Computed properties of ErVO3 (Pm-3m)

This crystal was modelled from NdCrO3 (Pm-3m) by replacing Cr by V, then replacing Nd by La, then replacing La by Er.

How was it computed?
The geometry is from PBEsol (VASP, 520 eV cutoff) under symmetry constraints. Values from the machine-learned potential PET-OMat-S follow a separate relaxation.

Computing times, on virtual CPUs of a shared AMD EPYC server
Method | k-points | One run
PBEsol (VASP) | 10×10×10 | 3.9 min on 2 CPUs
HSEsol (VASP) | 6×6×6 | 76 min on 16 CPUs
PET-OMat-S | n/a | under 1 s on 1 CPU
One run is the wall time to compute the 5-atom cell from scratch, at fixed geometry with those k-points, plus any analysis of its bands, orbitals and charges, which differs between methods.

A machine-learned potential finds that this structure, once disturbed, distorts and gains at least 407 meV per atom. PBEsol often misses the gap of magnetic compounds like this one. PBEsol: Without U the 4f levels lie too near the Fermi level. The density of states is a broadened average over interpolated bands, and can be 20% or more from the value at the Fermi level itself. The spins were started parallel, and another order may lie lower.

What does the calculation predict?
Property | PBEsol | PET-OMat-S
Formation energy (eV/atom) | −2.905 | n/a
Spin moment per atom (μB) | 0.47 | n/a
Volume per atom (Å³) | 10.71 | 11.63
Bulk modulus (GPa) | n/a | 180
Density of states at E_F (states/eV per atom) | 1.75 | n/a

It has no band gap in PBEsol, and the states at the Fermi level are mainly Er f. All-electron PBEsol in the program FLEUR disagrees on the density of states at E_F, giving 3.57 states/eV per atom.

What has been measured?
A sample of this composition has been made, with a cell that fits Pnma (quoted by Reehuis et al., 2011).

What is known of its stability?
At 0 K, PET-OMat-S finds it unstable, with imaginary vibration at the zone centre (down to 171i cm⁻¹).

Where are the atoms?
The crystal is cubic (Pm-3m). Its primitive cell in extended XYZ format, in Å:
5
Lattice="3.7693 0 0 0 3.7693 0 0 0 3.7693" pbc="T T T"
O 0 1.885 1.885
O 1.885 0 1.885
O 1.885 1.885 0
V 1.885 1.885 1.885
Er 0 0 0